Relaxed structures: Sr2TiTaO6

The amount of Bi in Sr2TiTaO6 was varied, by putting it in place of one Sr atom in cells of 40 and 20 atoms. In each cell the atoms and the lattice relaxed.

Bi substituting for Sr in Sr2TiTaO6 (P4/mmm), 12.5% Bi, relaxed in r2SCAN (VASP):
{"group": "I4mm", "cell": {"a": 7.993, "c": 15.952}, "sites": [["Bi", "2a", 0, 0, 0.3362], ["O", "8c", 0.2444, 0.2444, 0.8759], ["O", "8c", 0.246, 0.246, 0.1258], ["O", "8d", 0, 0.2399, 0.2559], ["O", "8d", 0, 0.2494, 0.0011], ["O", "8d", 0, 0.2523, 0.7479], ["O", "8d", 0, 0.254, 0.5036], ["Sr", "2a", 0, 0, 0.124], ["Sr", "2a", 0, 0, 0.6299], ["Sr", "2a", 0, 0, 0.8692], ["Sr", "4b", 0, 0.5, 0.1305], ["Sr", "4b", 0, 0.5, 0.3685], ["Ta", "8c", 0.2493, 0.2493, 0.5003], ["Ti", "8c", 0.2447, 0.2447, 0.75]]}

Bi substituting for Sr in Sr2TiTaO6 (P4/mmm), 12.5% Bi, relaxed in PBE (VASP):
{"group": "I4mm", "cell": {"a": 8.048, "c": 16.068}, "sites": [["Bi", "2a", 0, 0, 0.3358], ["O", "8c", 0.2442, 0.2442, 0.8761], ["O", "8c", 0.2467, 0.2467, 0.1259], ["O", "8d", 0, 0.241, 0.2555], ["O", "8d", 0, 0.2494, 0.0015], ["O", "8d", 0, 0.2518, 0.7481], ["O", "8d", 0, 0.2539, 0.5034], ["Sr", "2a", 0, 0, 0.124], ["Sr", "2a", 0, 0, 0.6303], ["Sr", "2a", 0, 0, 0.8689], ["Sr", "4b", 0, 0.5, 0.1306], ["Sr", "4b", 0, 0.5, 0.3679], ["Ta", "8c", 0.2492, 0.2492, 0.5004], ["Ti", "8c", 0.2445, 0.2445, 0.75]]}

Bi substituting for Sr in Sr2TiTaO6 (P4/mmm), 25% Bi, relaxed in r2SCAN (VASP):
{"group": "I4mm", "cell": {"a": 5.659, "c": 16.005}, "sites": [["Bi", "2a", 0, 0, 0.0905], ["O", "4b", 0, 0.5, 0.1269], ["O", "4b", 0, 0.5, 0.3765], ["O", "8c", 0.2457, 0.2457, 0.0027], ["O", "8c", 0.246, 0.246, 0.7545], ["Sr", "2a", 0, 0, 0.3772], ["Sr", "2a", 0, 0, 0.6198], ["Sr", "2a", 0, 0, 0.8752], ["Ta", "4b", 0, 0.5, 0.251], ["Ti", "4b", 0, 0.5, 0.4999]]}

Bi substituting for Sr in Sr2TiTaO6 (P4/mmm), 25% Bi, relaxed in PBE (VASP):
{"group": "I4mm", "cell": {"a": 5.693, "c": 16.133}, "sites": [["Bi", "2a", 0, 0, 0.0923], ["O", "4b", 0, 0.5, 0.1271], ["O", "4b", 0, 0.5, 0.3764], ["O", "8c", 0.2461, 0.2461, 0.7546], ["O", "8c", 0.247, 0.247, 0.002], ["Sr", "2a", 0, 0, 0.3773], ["Sr", "2a", 0, 0, 0.6187], ["Sr", "2a", 0, 0, 0.8759], ["Ta", "4b", 0, 0.5, 0.2512], ["Ti", "4b", 0, 0.5, 0.4999]]}
